Crystal record: Zn3Cd3Se5Te (C2/m)

This crystal was modelled from Pb3Sn3Se5Te (C2/m; itself made from PbSe by substitution) by replacing Pb by Zn, then replacing Sn by Cd.

Method
Structure relaxed by r2SCAN in the program VASP. Relaxed separately: PBEsol (VASP) and the machine-learned potential PET-MAD-S 1.6.

Computing times, on virtual CPUs of a shared Intel Xeon server
Method | k-points | One run
r2SCAN (VASP) | 7×7×4 | not given
r2SCAN (GPAW) | 7×7×4 | 18 min on 8 CPUs
PBEsol (VASP) | 7×7×4 | not given
PET-MAD-S 1.6 | n/a | under 1 s on 1 CPU
One run is the wall time to compute the 12-atom cell from scratch, at fixed geometry with those k-points, plus any analysis of its bands, orbitals and charges, which differs between methods.

A machine-learned potential finds that this structure, once disturbed, distorts and gains at least 142 meV per atom. The density of states is a broadened average over interpolated bands, and can be 20% or more from the value at the Fermi level itself.

Properties
Method | Formation energy (eV/atom) | Volume per atom (Å³) | Density of states within 0.4 eV of E_F (states/eV per atom)
r2SCAN | −0.511 | 22.50 | 0.21
PBEsol | −0.365 | 21.78 | 0.28
PET-MAD-S 1.6 | −0.532 | 22.45 | n/a

It has no band gap in r2SCAN, and the states at the Fermi level are mainly Se p and Te p.

Stability
At 0 K, PET-MAD-S 1.6 finds it unstable, with imaginary vibration at the zone centre (down to 95i cm⁻¹).

Structure
The crystal is monoclinic (C2/m). Its primitive cell in extended XYZ format, in Å:
12
Lattice="6.4215 -2.8002 -0.0979 6.4215 2.8002 -0.0979 -2.6863 0 7.548" pbc="T T T"
Se 1.309 0 2.713
Se 5.078 0 3.676
Se 8.848 0 4.64
Se -0.432 0 6.397
Se 10.589 0 0.956
Cd 6.47 0 6.143
Cd 3.687 0 1.209
Cd -1.343 0 3.774
Te 6.422 0 -0.098
Zn 0 0 0
Zn 7.416 0 2.599
Zn 2.741 0 4.753